Relaxed structures: Na4AgI5

In Na4AgI5, one Na atom in 16 (site 1 of 2) was replaced by Li or K. All runs used one cell of 40 atoms, in which the atoms and the lattice relaxed.

Na4AgI5 (R-3m), relaxed in r2SCAN+D3(BJ)-ATM:
{"group": "R-3m", "cell": {"a": 4.483, "c": 54.837}, "sites": [["Ag", "3a", 0, 0, 0], ["I", "3b", 0, 0, 0.5], ["I", "6c", 0, 0, 0.0986], ["I", "6c", 0, 0, 0.3028], ["Na", "6c", 0, 0, 0.2007], ["Na", "6c", 0, 0, 0.3981]]}

Li substituting for Na (site 1 of 2) in Na4AgI5 (R-3m), 1 in 16, relaxed in HSE06:
{"group": "R3m", "cell": {"a": 9.048, "c": 55.313}, "sites": [["Ag", "3a", 0, 0, 0.9995], ["Ag", "9b", 0.1668, 0.3335, 0.3332], ["I", "3a", 0, 0, 0.0987], ["I", "3a", 0, 0, 0.3029], ["I", "3a", 0, 0, 0.5], ["I", "3a", 0, 0, 0.697], ["I", "3a", 0, 0, 0.9014], ["I", "9b", 0.0003, 0.5001, 0.697], ["I", "9b", 0.0014, 0.5007, 0.3025], ["I", "9b", 0.0099, 0.5049, 0.9001], ["I", "9b", 0.1674, 0.3348, 0.4325], ["I", "9b", 0.1716, 0.3432, 0.8347], ["Li", "3a", 0, 0, 0.2007], ["Na", "3a", 0, 0, 0.3983], ["Na", "3a", 0, 0, 0.6005], ["Na", "3a", 0, 0, 0.8008], ["Na", "9b", 0.0004, 0.5002, 0.3982], ["Na", "9b", 0.0011, 0.5005, 0.7997], ["Na", "9b", 0.1667, 0.3333, 0.534], ["Na", "9b", 0.1672, 0.3343, 0.935]]}

Li substituting for Na (site 1 of 2) in Na4AgI5 (R-3m), 1 in 16, relaxed in PBEsol:
{"group": "R3m", "cell": {"a": 8.894, "c": 54.509}, "sites": [["Ag", "3a", 0, 0, 0.9994], ["Ag", "9b", 0.1667, 0.3335, 0.3332], ["I", "3a", 0, 0, 0.0983], ["I", "3a", 0, 0, 0.3039], ["I", "3a", 0, 0, 0.5], ["I", "3a", 0, 0, 0.696], ["I", "3a", 0, 0, 0.9018], ["I", "9b", 0.0005, 0.5003, 0.6959], ["I", "9b", 0.0019, 0.5009, 0.3035], ["I", "9b", 0.0112, 0.5056, 0.9003], ["I", "9b", 0.1676, 0.3353, 0.4321], ["I", "9b", 0.1722, 0.3445, 0.8348], ["Li", "3a", 0, 0, 0.201], ["Na", "3a", 0, 0, 0.3978], ["Na", "3a", 0, 0, 0.6007], ["Na", "3a", 0, 0, 0.801], ["Na", "9b", 0.0006, 0.5003, 0.3975], ["Na", "9b", 0.0011, 0.5006, 0.7994], ["Na", "9b", 0.1667, 0.3333, 0.5342], ["Na", "9b", 0.1671, 0.3343, 0.9356]]}

Li substituting for Na (site 1 of 2) in Na4AgI5 (R-3m), 1 in 16, relaxed in r2SCAN:
{"group": "R3m", "cell": {"a": 9.012, "c": 55.122}, "sites": [["Ag", "3a", 0, 0, 0.9995], ["Ag", "9b", 0.1667, 0.3335, 0.3332], ["I", "3a", 0, 0, 0.0987], ["I", "3a", 0, 0, 0.3028], ["I", "3a", 0, 0, 0.5], ["I", "3a", 0, 0, 0.697], ["I", "3a", 0, 0, 0.9014], ["I", "9b", 0.0003, 0.5002, 0.697], ["I", "9b", 0.0013, 0.5006, 0.3025], ["I", "9b", 0.0086, 0.5043, 0.9002], ["I", "9b", 0.1673, 0.3346, 0.4324], ["I", "9b", 0.171, 0.3419, 0.8345], ["Li", "3a", 0, 0, 0.2007], ["Na", "3a", 0, 0, 0.3983], ["Na", "3a", 0, 0, 0.6006], ["Na", "3a", 0, 0, 0.8007], ["Na", "9b", 0.0003, 0.5002, 0.3981], ["Na", "9b", 0.0009, 0.5004, 0.7996], ["Na", "9b", 0.1667, 0.3334, 0.534], ["Na", "9b", 0.1671, 0.3342, 0.935]]}

K substituting for Na (site 1 of 2) in Na4AgI5 (R-3m), 1 in 16, relaxed in HSE06:
{"group": "R3m", "cell": {"a": 9.123, "c": 55.853}, "sites": [["Ag", "3a", 0, 0, 0.5007], ["Ag", "9b", 0.0003, 0.5002, 0.5002], ["I", "3a", 0, 0, 0.0001], ["I", "3a", 0, 0, 0.1969], ["I", "3a", 0, 0, 0.4013], ["I", "3a", 0, 0, 0.5983], ["I", "3a", 0, 0, 0.8033], ["I", "9b", 0.0022, 0.5011, 0.5978], ["I", "9b", 0.0124, 0.5062, 0.9981], ["I", "9b", 0.1669, 0.3337, 0.5303], ["I", "9b", 0.1678, 0.3356, 0.1372], ["I", "9b", 0.1729, 0.3458, 0.7367], ["K", "3a", 0, 0, 0.7007], ["Na", "3a", 0, 0, 0.1044], ["Na", "3a", 0, 0, 0.297], ["Na", "3a", 0, 0, 0.8974], ["Na", "9b", 0, 0.5, 0.7007], ["Na", "9b", 0.0011, 0.5006, 0.1026], ["Na", "9b", 0.1669, 0.3339, 0.231], ["Na", "9b", 0.1673, 0.3345, 0.632]]}

K substituting for Na (site 1 of 2) in Na4AgI5 (R-3m), 1 in 16, relaxed in PBEsol:
{"group": "R3m", "cell": {"a": 8.961, "c": 55.059}, "sites": [["Ag", "3a", 0, 0, 0.9992], ["Ag", "9b", 0.1668, 0.3335, 0.3332], ["I", "3a", 0, 0, 0.0983], ["I", "3a", 0, 0, 0.3041], ["I", "3a", 0, 0, 0.4999], ["I", "3a", 0, 0, 0.6956], ["I", "3a", 0, 0, 0.902], ["I", "9b", 0.0006, 0.5003, 0.304], ["I", "9b", 0.0026, 0.5013, 0.6952], ["I", "9b", 0.0127, 0.5064, 0.0963], ["I", "9b", 0.168, 0.3359, 0.236], ["I", "9b", 0.173, 0.346, 0.8352], ["K", "3a", 0, 0, 0.7991], ["Na", "3a", 0, 0, 0.2034], ["Na", "3a", 0, 0, 0.3948], ["Na", "3a", 0, 0, 0.6032], ["Na", "9b", 0, 0.5, 0.7991], ["Na", "9b", 0.0006, 0.5003, 0.6029], ["Na", "9b", 0.0011, 0.5006, 0.2014], ["Na", "9b", 0.1672, 0.3343, 0.7302]]}

K substituting for Na (site 1 of 2) in Na4AgI5 (R-3m), 1 in 16, relaxed in r2SCAN:
{"group": "R3m", "cell": {"a": 9.081, "c": 55.627}, "sites": [["Ag", "3a", 0, 0, 0.0007], ["Ag", "9b", 0.0003, 0.5002, 0.0002], ["I", "3a", 0, 0, 0.0983], ["I", "3a", 0, 0, 0.3033], ["I", "3a", 0, 0, 0.5001], ["I", "3a", 0, 0, 0.697], ["I", "3a", 0, 0, 0.9013], ["I", "9b", 0.0022, 0.5011, 0.0978], ["I", "9b", 0.0122, 0.5061, 0.4981], ["I", "9b", 0.1669, 0.3338, 0.0304], ["I", "9b", 0.1678, 0.3356, 0.6371], ["I", "9b", 0.1728, 0.3456, 0.2366], ["K", "3a", 0, 0, 0.2007], ["Na", "3a", 0, 0, 0.3974], ["Na", "3a", 0, 0, 0.6044], ["Na", "3a", 0, 0, 0.797], ["Na", "9b", 0, 0.5, 0.2007], ["Na", "9b", 0.0011, 0.5006, 0.6026], ["Na", "9b", 0.1669, 0.3339, 0.731], ["Na", "9b", 0.1672, 0.3345, 0.1321]]}

K substituting for Na (site 1 of 2) in Na4AgI5 (R-3m), 1 in 16, relaxed in r2SCAN+D3(BJ)-ATM:
{"group": "R3m", "cell": {"a": 9.009, "c": 55.151}, "sites": [["Ag", "3a", 0, 0, 0.9992], ["Ag", "9b", 0.1668, 0.3336, 0.3332], ["I", "3a", 0, 0, 0.0987], ["I", "3a", 0, 0, 0.3028], ["I", "3a", 0, 0, 0.4999], ["I", "3a", 0, 0, 0.6969], ["I", "3a", 0, 0, 0.9016], ["I", "9b", 0.0005, 0.5003, 0.3028], ["I", "9b", 0.0025, 0.5012, 0.6964], ["I", "9b", 0.0125, 0.5063, 0.0967], ["I", "9b", 0.1678, 0.3357, 0.2355], ["I", "9b", 0.1729, 0.3457, 0.8352], ["K", "3a", 0, 0, 0.7993], ["Na", "3a", 0, 0, 0.2031], ["Na", "3a", 0, 0, 0.3955], ["Na", "3a", 0, 0, 0.6025], ["Na", "9b", 0.0006, 0.5003, 0.6022], ["Na", "9b", 0.0012, 0.5006, 0.2012], ["Na", "9b", 0.1667, 0.3334, 0.1327], ["Na", "9b", 0.1672, 0.3345, 0.7309]]}
